Relaxed structures: Ga5As3Sb2

Biaxial strain was applied to Ga5As3Sb2 in the (001) plane. Positive strain is tensile. Indices refer to the conventional cell of the ordered crystal (Cm). On the cubic axes of the simpler crystal in which As and Sb aren't told apart, (001) is of the type {311}. The atoms and the rest of the lattice relaxed, so that the only stress is the imposed one.

Ga5As3Sb2 (Cm), relaxed in PBEsol (VASP):
{"group": "Cm", "cell": {"a": 13.702, "b": 4.139, "c": 10.107, "beta": 119.62}, "sites": [["As", "2a", 0.0993, 0.5, 0.155], ["As", "2a", 0.2004, 0, 0.5498], ["As", "2a", 0.3, 0.5, 0.9447], ["Ga", "2a", 0.0004, 0, 0.0177], ["Ga", "2a", 0.1089, 0.5, 0.4049], ["Ga", "2a", 0.2089, 0, 0.7991], ["Ga", "2a", 0.2877, 0.5, 0.1796], ["Ga", "2a", 0.3935, 0, 0.5984], ["Sb", "2a", 0.0035, 0, 0.7591], ["Sb", "2a", 0.3974, 0, 0.3417]]}

Ga5As3Sb2 (Cm), -1.2% biaxial strain in the (001) plane, relaxed in PBEsol (VASP):
{"group": "Cm", "cell": {"a": 13.538, "b": 4.089, "c": 10.118, "beta": 118.83}, "sites": [["As", "2a", 0.0992, 0.5, 0.1557], ["As", "2a", 0.2002, 0, 0.5502], ["As", "2a", 0.2999, 0.5, 0.9446], ["Ga", "2a", 0.0007, 0, 0.0178], ["Ga", "2a", 0.1091, 0.5, 0.4049], ["Ga", "2a", 0.209, 0, 0.7987], ["Ga", "2a", 0.2878, 0.5, 0.1789], ["Ga", "2a", 0.3939, 0, 0.5979], ["Sb", "2a", 0.0031, 0, 0.7595], ["Sb", "2a", 0.3972, 0, 0.3417]]}

Ga5As3Sb2 (Cm), -2.4% biaxial strain in the (001) plane, relaxed in PBEsol (VASP):
{"group": "Cm", "cell": {"a": 13.374, "b": 4.04, "c": 10.135, "beta": 118.06}, "sites": [["As", "2a", 0.099, 0.5, 0.1565], ["As", "2a", 0.1999, 0, 0.5506], ["As", "2a", 0.2997, 0.5, 0.9445], ["Ga", "2a", 0.001, 0, 0.0179], ["Ga", "2a", 0.1094, 0.5, 0.4049], ["Ga", "2a", 0.2091, 0, 0.7983], ["Ga", "2a", 0.288, 0.5, 0.1782], ["Ga", "2a", 0.3942, 0, 0.5974], ["Sb", "2a", 0.0028, 0, 0.7601], ["Sb", "2a", 0.3969, 0, 0.3417]]}

Ga5As3Sb2 (Cm), -3.6% biaxial strain in the (001) plane, relaxed in PBEsol (VASP):
{"group": "Cm", "cell": {"a": 13.209, "b": 3.99, "c": 10.157, "beta": 117.26}, "sites": [["As", "2a", 0.2005, 0, 0.0556], ["As", "2a", 0.3005, 0.5, 0.449], ["As", "2a", 0.4012, 0, 0.8427], ["Ga", "2a", 0.1054, 0.5, 0.4032], ["Ga", "2a", 0.2118, 0, 0.8226], ["Ga", "2a", 0.2907, 0.5, 0.2021], ["Ga", "2a", 0.3903, 0, 0.5951], ["Ga", "2a", 0.4986, 0.5, 0.982], ["Sb", "2a", 0.1035, 0.5, 0.6582], ["Sb", "2a", 0.4977, 0.5, 0.2394]]}

Ga5As3Sb2 (Cm), -3.6% biaxial strain in the (001) plane, other dimensions held, relaxed in PBEsol (VASP):
{"group": "Cm", "cell": {"a": 13.209, "b": 3.99, "c": 10.02, "beta": 118.72}, "sites": [["As", "2a", 0.2007, 0, 0.0561], ["As", "2a", 0.3003, 0.5, 0.4495], ["As", "2a", 0.4008, 0, 0.8428], ["Ga", "2a", 0.1056, 0.5, 0.4029], ["Ga", "2a", 0.2125, 0, 0.8232], ["Ga", "2a", 0.2909, 0.5, 0.2025], ["Ga", "2a", 0.3903, 0, 0.5949], ["Ga", "2a", 0.4989, 0.5, 0.9813], ["Sb", "2a", 0.1031, 0.5, 0.6582], ["Sb", "2a", 0.4968, 0.5, 0.2385]]}
